In4Ga2P3As3 (P3m1)

The starting structure is that of InAs (F-43m), with 1/2 of the As replaced by P and 1/3 of the In replaced by Ga in one ordered arrangement.

Method
We optimised the atoms and lattice with plane-wave PBEsol in VASP, keeping the symmetry. For comparison we relaxed it with the machine-learned potential PET-MAD-S 1.6+D3(BJ).

Computing times, on virtual CPUs of a shared server
Method | k-points | One run
PBEsol (VASP) | 7×7×1 | 3 min on 1 CPU
SCAN (VASP) | 7×7×1 | 12 min on 2 CPUs
PET-MAD-S 1.6+D3(BJ) | n/a | under 1 s on 1 CPU
One run is the wall time to compute the 12-atom cell from scratch, at fixed geometry with those k-points, plus any analysis of its bands, orbitals and charges, which differs between methods.

The formation energy's elemental references include orthorhombic P.

Structure
data_In4Ga2P3As3
_symmetry_space_group_name_H-M 'P3m1'
_symmetry_Int_Tables_number 156
_cell_length_a 4.129
_cell_length_b 4.129
_cell_length_c 20.29
_cell_angle_alpha 90
_cell_angle_beta 90
_cell_angle_gamma 120
loop_
_atom_site_label
_atom_site_fract_x
_atom_site_fract_y
_atom_site_fract_z
P1 0.6667 0.3333 0.8253
P2 0.3333 0.6667 0.6758
P3 0.3333 0.6667 0.1716
Ga1 0.3333 0.6667 0.792
Ga2 0.3333 0.6667 0.2876
As1 0 0 0.9998
As2 0 0 0.5041
As3 0.6667 0.3333 0.3255
In1 0.6667 0.3333 0.9507
In2 0 0 0.6334
In3 0.6667 0.3333 0.4551
In4 0 0 0.129

Properties
Formation energy (eV/atom): PBEsol gives −0.219, PET-MAD-S 1.6+D3(BJ) gives −0.370
Bulk modulus (GPa): PBEsol gives 61, PET-MAD-S 1.6+D3(BJ) gives 65

The tight-binding model GFN1-xTB has no result, as it failed a test of convergence.

Stability
At 0 K, PBEsol finds no imaginary vibration at the zone centre.